Relaxed structures: Ga2AlP2Sb

In Ga2AlP2Sb, one P atom in 8 (next to 1 Al and 3 Ga) was replaced by N, Ge or Sn. All runs used one cell of 24 atoms, in which the atoms and the lattice relaxed.

N substituting for P (next to 1 Al and 3 Ga) in Ga2AlP2Sb (P3m1), 1 in 8, relaxed in PBEsol (VASP):
{"group": "P3m1", "cell": {"a": 7.898, "c": 9.725}, "sites": [["Al", "1a", 0, 0, 0.3681], ["Al", "3d", 0.5003, 0.0006, 0.3339], ["Ga", "1b", "1/3", "2/3", 0.6425], ["Ga", "1c", "2/3", "1/3", 0.0073], ["Ga", "3d", 0.1644, 0.3287, 0.0309], ["Ga", "3d", 0.2939, 0.147, 0.6331], ["N", "1a", 0, 0, 0.5659], ["P", "1c", "2/3", "1/3", 0.2511], ["P", "3d", 0.1629, 0.3258, 0.2704], ["P", "3d", 0.5012, 0.0025, 0.5753], ["Sb", "1b", "1/3", "2/3", 0.9191], ["Sb", "3d", 0.324, 0.162, 0.905]]}

N substituting for P (next to 1 Al and 3 Ga) in Ga2AlP2Sb (P3m1), 1 in 8, relaxed in r2SCAN (VASP):
{"group": "P3m1", "cell": {"a": 7.931, "c": 9.726}, "sites": [["Al", "1a", 0, 0, 0.3672], ["Al", "3d", 0.5002, 0.0004, 0.3328], ["Ga", "1b", "1/3", "2/3", 0.6445], ["Ga", "1c", "2/3", "1/3", 0.0048], ["Ga", "3d", 0.1647, 0.3294, 0.03], ["Ga", "3d", 0.2954, 0.1477, 0.6355], ["N", "1a", 0, 0, 0.5649], ["P", "1c", "2/3", "1/3", 0.2502], ["P", "3d", 0.1632, 0.3264, 0.2702], ["P", "3d", 0.5004, 0.0008, 0.5739], ["Sb", "1b", "1/3", "2/3", 0.9209], ["Sb", "3d", 0.3235, 0.1617, 0.9069]]}

Ge substituting for P (next to 1 Al and 3 Ga) in Ga2AlP2Sb (P3m1), 1 in 8, relaxed in PBEsol (VASP):
{"group": "P3m1", "cell": {"a": 7.991, "c": 9.98}, "sites": [["Al", "1a", 0, 0, 0.3294], ["Al", "3d", 0.002, 0.501, 0.3365], ["Ga", "1b", "1/3", "2/3", 0.6418], ["Ga", "1c", "2/3", "1/3", 0.0357], ["Ga", "3d", 0.1671, 0.3341, 0.0238], ["Ga", "3d", 0.3328, 0.1664, 0.6433], ["Ge", "1a", 0, 0, 0.5727], ["P", "1c", "2/3", "1/3", 0.2686], ["P", "3d", 0.1676, 0.3352, 0.258], ["P", "3d", 0.5009, 0.0018, 0.5747], ["Sb", "1b", "1/3", "2/3", 0.9077], ["Sb", "3d", 0.3394, 0.1697, 0.9119]]}

Ge substituting for P (next to 1 Al and 3 Ga) in Ga2AlP2Sb (P3m1), 1 in 8, relaxed in r2SCAN (VASP):
{"group": "P3m1", "cell": {"a": 8.011, "c": 10.007}, "sites": [["Al", "1a", 0, 0, 0.3295], ["Al", "3d", 0.0016, 0.5008, 0.3363], ["Ga", "1b", "1/3", "2/3", 0.642], ["Ga", "1c", "2/3", "1/3", 0.0346], ["Ga", "3d", 0.1672, 0.3343, 0.0242], ["Ga", "3d", 0.3324, 0.1662, 0.6433], ["Ge", "1a", 0, 0, 0.5722], ["P", "1c", "2/3", "1/3", 0.2675], ["P", "3d", 0.1677, 0.3353, 0.2583], ["P", "3d", 0.5009, 0.0018, 0.5739], ["Sb", "1b", "1/3", "2/3", 0.9084], ["Sb", "3d", 0.3386, 0.1693, 0.9126]]}

Sn substituting for P (next to 1 Al and 3 Ga) in Ga2AlP2Sb (P3m1), 1 in 8, relaxed in PBEsol (VASP):
{"group": "P3m1", "cell": {"a": 8.056, "c": 10.016}, "sites": [["Al", "1a", 0, 0, 0.3161], ["Al", "3d", 0.002, 0.501, 0.3357], ["Ga", "1b", "1/3", "2/3", 0.643], ["Ga", "1c", "2/3", "1/3", 0.0406], ["Ga", "3d", 0.1682, 0.3365, 0.0201], ["Ga", "3d", 0.348, 0.174, 0.6496], ["P", "1c", "2/3", "1/3", 0.2722], ["P", "3d", 0.1687, 0.3375, 0.2544], ["P", "3d", 0.5006, 0.0012, 0.5742], ["Sb", "1b", "1/3", "2/3", 0.9059], ["Sb", "3d", 0.3429, 0.1715, 0.9155], ["Sn", "1a", 0, 0, 0.5738]]}

Sn substituting for P (next to 1 Al and 3 Ga) in Ga2AlP2Sb (P3m1), 1 in 8, relaxed in r2SCAN (VASP):
{"group": "P3m1", "cell": {"a": 8.078, "c": 10.046}, "sites": [["Al", "1a", 0, 0, 0.3158], ["Al", "3d", 0.0014, 0.5007, 0.3355], ["Ga", "1b", "1/3", "2/3", 0.6428], ["Ga", "1c", "2/3", "1/3", 0.0393], ["Ga", "3d", 0.1687, 0.3374, 0.0206], ["Ga", "3d", 0.3478, 0.1739, 0.6503], ["P", "1c", "2/3", "1/3", 0.2707], ["P", "3d", 0.1688, 0.3377, 0.2546], ["P", "3d", 0.5008, 0.0015, 0.5735], ["Sb", "1b", "1/3", "2/3", 0.906], ["Sb", "3d", 0.3418, 0.1709, 0.9163], ["Sn", "1a", 0, 0, 0.5734]]}
